TaCo6Ge6 (P6/mmm)

This crystal was built from HfCo6Ge6 (P6/mmm) by replacing Hf by Ta.

How was it computed?
The geometry is from PBEsol (GPAW, 650 eV cutoff) under symmetry constraints. Single-point runs followed with r2SCAN (VASP). Values from the machine-learned potential MACE-MPA-0 follow a separate relaxation.

Computing times, on virtual CPUs of a shared server
Method | k-points | One run
PBEsol (GPAW) | 8×8×4 | 1.9 min on 6 CPUs
r2SCAN (VASP) | 8×8×4 | not given
MACE-MPA-0 | n/a | under 1 s on 1 CPU
One run is the wall time to compute the 13-atom cell from scratch, at fixed geometry with those k-points, plus any analysis of its bands, orbitals and charges, which differs between methods.

The density of states is a broadened average over interpolated bands, and can be 20% or more from the value at the Fermi level itself. The properties listed below are for a state with no moment on Co.

Where are the atoms?
The crystal is hexagonal, P6/mmm (No. 191), with a = 4.960 Å, c = 7.677 Å. Its sites are Co 6i (0, 1/2, 0.249); Ge 2c (1/3, 2/3, 0), 2d (1/3, 2/3, 1/2), 2e (0, 0, 0.335); Ta 1a (0, 0, 0).

What does the calculation predict?
Formation energy (eV/atom): PBEsol gives −0.297, MACE-MPA-0 gives −0.192
Volume per atom (Å³): PBEsol gives 12.58, MACE-MPA-0 gives 13.00
Bulk modulus (GPa): MACE-MPA-0 gives 196
Density of states within 0.4 eV of E_F (states/eV per atom): PBEsol gives 0.74, r2SCAN gives 0.59

It has no band gap in PBEsol, and the states at the Fermi level are mainly Co d.

What is known of its stability?
At 0 K, MACE-MPA-0 finds it unstable, with imaginary vibration at the zone centre (down to 65i cm⁻¹).